Relaxed structures: Nb2WMoC4

Films of Nb2WMoC4 with (11-20) faces were cut to different thicknesses. Each has the bulk's composition, and bare surfaces. The in-plane lattice was held at the bulk's, and all atoms relaxed.

Nb2WMoC4 (P3m1), relaxed in PBEsol:
{"group": "P3m1", "cell": {"a": 2.954, "c": 11.376}, "sites": [["C", "1b", "1/3", "2/3", 0.1253], ["C", "1b", "1/3", "2/3", 0.3839], ["C", "1b", "1/3", "2/3", 0.6245], ["C", "1b", "1/3", "2/3", 0.8664], ["Mo", "1a", 0, 0, 0.5015], ["Nb", "1a", 0, 0, 0.2512], ["Nb", "1a", 0, 0, 0.9993], ["W", "1a", 0, 0, 0.748]]}

The (11-20) surface of Nb2WMoC4 (P3m1), 4.4 Å film, relaxed in r2SCAN:
24
Lattice="11.4132 0 0 0 5.1558 0 0 0 15.954" pbc="T T F"
Nb 0.028 2.423 6.539
C 9.985 0.944 6.632
Nb 8.539 2.426 6.551
W 2.893 2.462 6.649
Mo 5.669 2.497 6.643
C 1.52 0.975 6.67
C 4.289 1.001 6.692
C 7.028 1.002 6.685
Nb 0.012 0.02 7.977
Nb 8.538 0.025 7.977
C 9.995 3.356 7.977
C 1.482 3.453 7.977
C 4.264 3.506 7.977
C 7.087 3.465 7.977
W 2.863 5.141 7.977
Mo 5.695 5.133 7.977
C 9.985 0.944 9.322
C 1.52 0.975 9.284
C 4.289 1.001 9.262
C 7.028 1.002 9.269
W 2.893 2.462 9.306
Mo 5.669 2.497 9.311
Nb 0.028 2.423 9.415
Nb 8.539 2.426 9.403

The (11-20) surface of Nb2WMoC4 (P3m1), 4.4 Å film, relaxed in PBEsol:
24
Lattice="11.3757 0 0 0 5.1165 0 0 0 15.954" pbc="T T F"
Nb 0.026 2.42 6.541
Nb 8.511 2.424 6.554
Mo 5.654 2.482 6.649
C 9.952 0.941 6.654
C 1.505 0.967 6.682
C 4.278 0.986 6.702
C 7.013 0.995 6.705
W 2.881 2.446 6.653
Nb 0.011 0.013 7.977
Nb 8.512 0.02 7.977
C 9.961 3.316 7.977
C 1.469 3.413 7.977
C 7.063 3.426 7.977
C 4.258 3.466 7.977
W 2.855 5.096 7.977
Mo 5.678 5.093 7.977
C 7.013 0.995 9.249
C 9.952 0.941 9.301
C 1.505 0.967 9.272
C 4.278 0.986 9.252
W 2.881 2.446 9.301
Mo 5.654 2.482 9.305
Nb 0.026 2.42 9.414
Nb 8.511 2.424 9.4

The (11-20) surface of Nb2WMoC4 (P3m1), 5.9 Å film, relaxed in r2SCAN:
32
Lattice="11.4132 0 0 0 5.1558 0 0 0 17.4311" pbc="T T F"
Nb 0.035 2.403 6.487
Nb 8.534 2.426 6.499
C 1.496 0.995 6.726
C 4.289 0.995 6.74
C 7.059 1.017 6.74
C 9.982 0.98 6.665
W 2.897 2.438 6.679
Mo 5.664 2.46 6.659
C 1.489 3.445 7.93
C 9.989 3.385 7.887
C 7.071 3.454 7.932
W 2.868 0 7.996
Mo 5.699 0.007 8.008
Nb 8.541 0 7.967
C 4.275 3.496 7.95
Nb 0.005 5.153 7.97
W 2.868 2.578 9.435
Mo 5.699 2.585 9.423
C 9.989 0.807 9.544
C 1.489 0.867 9.501
C 4.275 0.918 9.481
C 7.071 0.876 9.499
Nb 0.005 2.575 9.461
Nb 8.541 2.578 9.464
C 1.496 3.573 10.705
C 4.289 3.572 10.691
C 7.059 3.595 10.691
C 9.982 3.558 10.766
W 2.897 5.016 10.752
Mo 5.664 5.038 10.772
Nb 0.035 4.981 10.944
Nb 8.534 5.004 10.932

The (11-20) surface of Nb2WMoC4 (P3m1), 5.9 Å film, relaxed in PBEsol:
32
Lattice="11.3757 0 0 0 5.1165 0 0 0 17.4311" pbc="T T F"
Nb 0.036 2.415 6.504
Nb 8.501 2.431 6.513
C 1.485 0.989 6.733
C 4.277 0.979 6.739
C 9.95 0.991 6.701
W 2.886 2.428 6.684
Mo 5.646 2.446 6.669
C 7.043 1.011 6.755
C 1.478 3.405 7.946
C 7.049 3.414 7.947
C 9.954 3.353 7.907
C 4.266 3.45 7.969
Nb 0.005 5.108 7.967
W 2.858 5.108 7.994
Mo 5.68 5.116 8.008
Nb 8.515 5.111 7.967
W 2.858 2.55 9.437
Mo 5.68 2.557 9.423
C 1.478 0.847 9.485
C 9.954 0.795 9.524
C 4.266 0.891 9.462
C 7.049 0.855 9.484
Nb 0.005 2.55 9.464
Nb 8.515 2.553 9.464
C 1.485 3.547 10.698
C 4.277 3.537 10.692
C 9.95 3.549 10.73
C 7.043 3.569 10.676
W 2.886 4.986 10.747
Mo 5.646 5.004 10.762
Nb 0.036 4.973 10.927
Nb 8.501 4.99 10.918

The (11-20) surface of Nb2WMoC4 (P3m1), 7.4 Å film, relaxed in r2SCAN:
40
Lattice="11.4132 0 0 0 5.1558 0 0 0 18.9081" pbc="T T F"
Nb 0.041 2.4 6.474
Nb 8.524 2.415 6.484
C 9.982 0.979 6.606
C 1.527 0.995 6.709
C 7.03 1.015 6.729
W 2.904 2.453 6.673
Mo 5.653 2.477 6.652
C 4.291 0.998 6.763
C 9.987 3.383 7.84
Nb 0.008 0.017 7.929
Nb 8.544 0.018 7.931
C 1.494 3.441 7.941
C 7.067 3.447 7.942
C 4.276 3.479 7.983
W 2.871 5.15 8.014
Mo 5.696 5.15 8.021
C 1.482 0.849 9.454
C 9.991 0.826 9.454
C 4.276 0.871 9.454
C 7.074 0.86 9.454
Nb -0.001 2.583 9.454
W 2.865 2.58 9.454
Mo 5.7 2.59 9.454
Nb 8.552 2.577 9.454
C 4.276 3.479 10.925
W 2.871 5.15 10.894
Mo 5.696 5.15 10.887
Nb 0.008 0.017 10.979
Nb 8.544 0.018 10.977
C 1.494 3.441 10.967
C 7.067 3.447 10.966
C 9.987 3.383 11.068
C 4.291 0.998 12.145
C 1.527 0.995 12.199
C 7.03 1.015 12.18
W 2.904 2.453 12.235
C 9.982 0.979 12.302
Mo 5.653 2.477 12.256
Nb 0.041 2.4 12.434
Nb 8.524 2.415 12.424

The (11-20) surface of Nb2WMoC4 (P3m1), 7.4 Å film, relaxed in PBEsol:
40
Lattice="11.3757 0 0 0 5.1165 0 0 0 18.9081" pbc="T T F"
Nb 0.042 2.404 6.487
Nb 8.494 2.418 6.498
C 1.512 0.99 6.728
C 9.95 0.985 6.65
W 2.895 2.445 6.683
Mo 5.636 2.466 6.667
C 4.279 0.986 6.772
C 7.014 1.012 6.756
Nb 0.006 0.011 7.937
Nb 8.517 0.014 7.94
C 9.954 3.347 7.862
C 1.481 3.403 7.955
C 4.267 3.441 7.998
C 7.047 3.409 7.954
W 2.861 5.106 8.015
Mo 5.678 5.107 8.027
C 1.473 0.839 9.454
C 9.956 0.822 9.454
C 4.265 0.857 9.454
C 7.053 0.851 9.454
W 2.853 2.551 9.454
Mo 5.682 2.562 9.454
Nb 8.525 2.556 9.454
Nb 11.374 2.559 9.454
C 4.267 3.441 10.91
W 2.861 5.106 10.893
Mo 5.678 5.107 10.881
Nb 0.006 0.011 10.971
Nb 8.517 0.014 10.968
C 9.954 3.347 11.046
C 1.481 3.403 10.954
C 7.047 3.409 10.954
C 4.279 0.986 12.136
C 1.512 0.99 12.18
C 7.014 1.012 12.152
W 2.895 2.445 12.225
Mo 5.636 2.466 12.242
C 9.95 0.985 12.258
Nb 0.042 2.404 12.421
Nb 8.494 2.418 12.41
